Relaxed structures: TiAl7

In TiAl7, every Ti atom was replaced by Ni or Nb. Each began in the structure of TiAl7, and the atoms and the lattice relaxed within its symmetry.

TiAl7 (Fm-3m), relaxed in LDA (Quantum ESPRESSO):
{"group": "Fm-3m", "cell": {"a": 7.911}, "sites": [["Al", "4b", 0, 0, 0.5], ["Al", "24d", 0, 0.25, 0.25], ["Ti", "4a", 0, 0, 0]]}

TiAl7 (Fm-3m), relaxed in rSCAN (VASP):
{"group": "Fm-3m", "cell": {"a": 7.976}, "sites": [["Al", "4b", 0, 0, 0.5], ["Al", "24d", 0, 0.25, 0.25], ["Ti", "4a", 0, 0, 0]]}

TiAl7 (Fm-3m), relaxed in vdW-DF-C09 (SIESTA):
{"group": "Fm-3m", "cell": {"a": 8.025}, "sites": [["Al", "4b", 0, 0, 0.5], ["Al", "24d", 0, 0.25, 0.25], ["Ti", "4a", 0, 0, 0]]}

NiAl7 (Fm-3m), relaxed in LDA (Quantum ESPRESSO):
{"group": "Fm-3m", "cell": {"a": 7.738}, "sites": [["Al", "4b", 0, 0, 0.5], ["Al", "24d", 0, 0.25, 0.25], ["Ni", "4a", 0, 0, 0]]}

NiAl7 (Fm-3m), relaxed in rSCAN (VASP):
{"group": "Fm-3m", "cell": {"a": 7.798}, "sites": [["Al", "4b", 0, 0, 0.5], ["Al", "24d", 0, 0.25, 0.25], ["Ni", "4a", 0, 0, 0]]}

NiAl7 (Fm-3m), relaxed in vdW-DF-C09 (SIESTA):
{"group": "Fm-3m", "cell": {"a": 7.842}, "sites": [["Al", "4b", 0, 0, 0.5], ["Al", "24d", 0, 0.25, 0.25], ["Ni", "4a", 0, 0, 0]]}

NbAl7 (Fm-3m), relaxed in PBEsol (our DFT code):
{"group": "Fm-3m", "cell": {"a": 8.007}, "sites": [["Al", "4b", 0, 0, 0.5], ["Al", "24d", 0, 0.25, 0.25], ["Nb", "4a", 0, 0, 0]]}

NbAl7 (Fm-3m), relaxed in LDA (Quantum ESPRESSO):
{"group": "Fm-3m", "cell": {"a": 7.937}, "sites": [["Al", "4b", 0, 0, 0.5], ["Al", "24d", 0, 0.25, 0.25], ["Nb", "4a", 0, 0, 0]]}

NbAl7 (Fm-3m), relaxed in rSCAN (VASP):
{"group": "Fm-3m", "cell": {"a": 8.004}, "sites": [["Al", "4b", 0, 0, 0.5], ["Al", "24d", 0, 0.25, 0.25], ["Nb", "4a", 0, 0, 0]]}

NbAl7 (Fm-3m), relaxed in vdW-DF-C09 (SIESTA):
{"group": "Fm-3m", "cell": {"a": 8.047}, "sites": [["Al", "4b", 0, 0, 0.5], ["Al", "24d", 0, 0.25, 0.25], ["Nb", "4a", 0, 0, 0]]}

NiAl7 (Fm-3m), held on the lattice of TiAl7, spin-polarized, relaxed in r2SCAN (our DFT code):
{"group": "Fm-3m", "cell": {"a": 7.979}, "sites": [["Al", "4b", 0, 0, 0.5], ["Al", "24d", 0, 0.25, 0.25], ["Ni", "4a", 0, 0, 0]]}

NiAl7 (Fm-3m), held on the lattice of TiAl7, spin-polarized, relaxed in PBEsol (our DFT code):
{"group": "Fm-3m", "cell": {"a": 7.989}, "sites": [["Al", "4b", 0, 0, 0.5], ["Al", "24d", 0, 0.25, 0.25], ["Ni", "4a", 0, 0, 0]]}

NiAl7 (Fm-3m), held on the lattice of TiAl7, spin-polarized, relaxed in LDA (Quantum ESPRESSO):
{"group": "Fm-3m", "cell": {"a": 7.911}, "sites": [["Al", "4b", 0, 0, 0.5], ["Al", "24d", 0, 0.25, 0.25], ["Ni", "4a", 0, 0, 0]]}

NiAl7 (Fm-3m), held on the lattice of TiAl7, spin-polarized, relaxed in rSCAN (VASP):
{"group": "Fm-3m", "cell": {"a": 7.976}, "sites": [["Al", "4b", 0, 0, 0.5], ["Al", "24d", 0, 0.25, 0.25], ["Ni", "4a", 0, 0, 0]]}

NiAl7 (Fm-3m), held on the lattice of TiAl7, spin-polarized, relaxed in vdW-DF-C09 (SIESTA):
{"group": "Fm-3m", "cell": {"a": 8.025}, "sites": [["Al", "4b", 0, 0, 0.5], ["Al", "24d", 0, 0.25, 0.25], ["Ni", "4a", 0, 0, 0]]}
